Relaxed structures: Pb2BiTaO6

In Pb2BiTaO6, every Pb atom was replaced by Sr or Sn. Each began in the structure of Pb2BiTaO6, and the atoms and the lattice relaxed within its symmetry.

Pb2BiTaO6 (R-3), unstable to distortion according to a learned potential, relaxed in r2SCAN (VASP):
{"group": "R-3", "cell": {"a": 6.114, "c": 14.006}, "sites": [["Bi", "3a", 0, 0, 0], ["O", "18f", 0.0472, 0.6075, 0.2524], ["Pb", "6c", 0, 0, 0.2669], ["Ta", "3b", 0, 0, 0.5]]}

Pb2BiTaO6 (R-3), unstable to distortion according to a learned potential, relaxed in PBEsol (Quantum ESPRESSO):
{"group": "R-3", "cell": {"a": 6.085, "c": 13.923}, "sites": [["Bi", "3a", 0, 0, 0], ["O", "18f", 0.0471, 0.6097, 0.252], ["Pb", "6c", 0, 0, 0.266], ["Ta", "3b", 0, 0, 0.5]]}

Pb2BiTaO6 (R-3), unstable to distortion according to a learned potential, relaxed in LDA (VASP):
{"group": "R-3", "cell": {"a": 6.055, "c": 13.703}, "sites": [["Bi", "3a", 0, 0, 0], ["O", "18f", 0.049, 0.6142, 0.2538], ["Pb", "6c", 0, 0, 0.2662], ["Ta", "3b", 0, 0, 0.5]]}

Pb2BiTaO6 (R-3), unstable to distortion according to a learned potential, relaxed in LAK (VASP):
{"group": "R-3", "cell": {"a": 6.177, "c": 14.214}, "sites": [["Bi", "3a", 0, 0, 0], ["O", "18f", 0.0475, 0.6052, 0.2518], ["Pb", "6c", 0, 0, 0.267], ["Ta", "3b", 0, 0, 0.5]]}

Pb2BiTaO6 (R-3), unstable to distortion according to a learned potential, relaxed in vdW-DF-cx (SIESTA):
{"group": "R-3", "cell": {"a": 6.128, "c": 13.941}, "sites": [["Bi", "3a", 0, 0, 0], ["O", "18f", 0.0477, 0.611, 0.252], ["Pb", "6c", 0, 0, 0.2637], ["Ta", "3b", 0, 0, 0.5]]}

Sr2BiTaO6 (R-3), relaxed in PBEsol (Quantum ESPRESSO):
{"group": "R-3", "cell": {"a": 5.982, "c": 14.154}, "sites": [["Bi", "3a", 0, 0, 0], ["O", "18f", 0.039, 0.6106, 0.2482], ["Sr", "6c", 0, 0, 0.261], ["Ta", "3b", 0, 0, 0.5]]}

Sr2BiTaO6 (R-3), relaxed in LDA (VASP):
{"group": "R-3", "cell": {"a": 5.957, "c": 14.028}, "sites": [["Bi", "3a", 0, 0, 0], ["O", "18f", 0.0387, 0.6115, 0.2487], ["Sr", "6c", 0, 0, 0.2609], ["Ta", "3b", 0, 0, 0.5]]}

Sr2BiTaO6 (R-3), relaxed in LAK (VASP):
{"group": "R-3", "cell": {"a": 6.062, "c": 14.367}, "sites": [["Bi", "3a", 0, 0, 0], ["O", "18f", 0.0386, 0.6079, 0.2476], ["Sr", "6c", 0, 0, 0.2598], ["Ta", "3b", 0, 0, 0.5]]}

Sr2BiTaO6 (R-3), relaxed in vdW-DF-cx (SIESTA):
{"group": "R-3", "cell": {"a": 6.031, "c": 14.154}, "sites": [["Bi", "3a", 0, 0, 0], ["O", "18f", 0.0401, 0.6112, 0.2484], ["Sr", "6c", 0, 0, 0.2605], ["Ta", "3b", 0, 0, 0.5]]}

Sn2BiTaO6 (R-3), unstable to distortion according to a learned potential, relaxed in PBEsol (Quantum ESPRESSO):
{"group": "R-3", "cell": {"a": 6.162, "c": 13.167}, "sites": [["Bi", "3a", 0, 0, 0], ["O", "18f", 0.0402, 0.7698, 0.594], ["Sn", "6c", 0, 0, 0.2711], ["Ta", "3b", 0, 0, 0.5]]}

Sn2BiTaO6 (R-3), unstable to distortion according to a learned potential, relaxed in LDA (VASP):
{"group": "R-3", "cell": {"a": 6.124, "c": 12.952}, "sites": [["Bi", "3a", 0, 0, 0], ["O", "18f", 0.0348, 0.7661, 0.5958], ["Sn", "6c", 0, 0, 0.2696], ["Ta", "3b", 0, 0, 0.5]]}

Sn2BiTaO6 (R-3), unstable to distortion according to a learned potential, relaxed in LAK (VASP):
{"group": "R-3", "cell": {"a": 6.313, "c": 13.479}, "sites": [["Bi", "3a", 0, 0, 0], ["O", "18f", 0.0546, 0.7864, 0.5952], ["Sn", "6c", 0, 0, 0.278], ["Ta", "3b", 0, 0, 0.5]]}

Sn2BiTaO6 (R-3), unstable to distortion according to a learned potential, relaxed in vdW-DF-cx (SIESTA):
{"group": "R-3", "cell": {"a": 6.185, "c": 13.257}, "sites": [["Bi", "3a", 0, 0, 0], ["O", "18f", 0.0376, 0.7661, 0.5928], ["Sn", "6c", 0, 0, 0.267], ["Ta", "3b", 0, 0, 0.5]]}

Sn2BiTaO6 (R-3), held on the lattice of Pb2BiTaO6, relaxed in r2SCAN (VASP):
{"group": "R-3", "cell": {"a": 6.115, "c": 14.005}, "sites": [["Bi", "3a", 0, 0, 0], ["O", "18f", 0.0549, 0.7802, 0.5917], ["Sn", "6c", 0, 0, 0.2814], ["Ta", "3b", 0, 0, 0.5]]}

Sn2BiTaO6 (R-3), held on the lattice of Pb2BiTaO6, relaxed in PBEsol (Quantum ESPRESSO):
{"group": "R-3", "cell": {"a": 6.084, "c": 13.923}, "sites": [["Bi", "3a", 0, 0, 0], ["O", "18f", 0.0497, 0.7737, 0.5903], ["Sn", "6c", 0, 0, 0.2782], ["Ta", "3b", 0, 0, 0.5]]}

Sn2BiTaO6 (R-3), held on the lattice of Pb2BiTaO6, relaxed in LDA (VASP):
{"group": "R-3", "cell": {"a": 6.056, "c": 13.702}, "sites": [["Bi", "3a", 0, 0, 0], ["O", "18f", 0.0442, 0.7703, 0.5921], ["Sn", "6c", 0, 0, 0.2768], ["Ta", "3b", 0, 0, 0.5]]}

Sn2BiTaO6 (R-3), held on the lattice of Pb2BiTaO6, relaxed in LAK (VASP):
{"group": "R-3", "cell": {"a": 6.177, "c": 14.214}, "sites": [["Bi", "3a", 0, 0, 0], ["O", "18f", 0.0587, 0.6048, 0.258], ["Sn", "6c", 0, 0, 0.284], ["Ta", "3b", 0, 0, 0.5]]}

Sn2BiTaO6 (R-3), held on the lattice of Pb2BiTaO6, relaxed in vdW-DF-cx (SIESTA):
{"group": "R-3", "cell": {"a": 6.128, "c": 13.941}, "sites": [["Bi", "3a", 0, 0, 0], ["O", "18f", 0.046, 0.7699, 0.5896], ["Sn", "6c", 0, 0, 0.2734], ["Ta", "3b", 0, 0, 0.5]]}
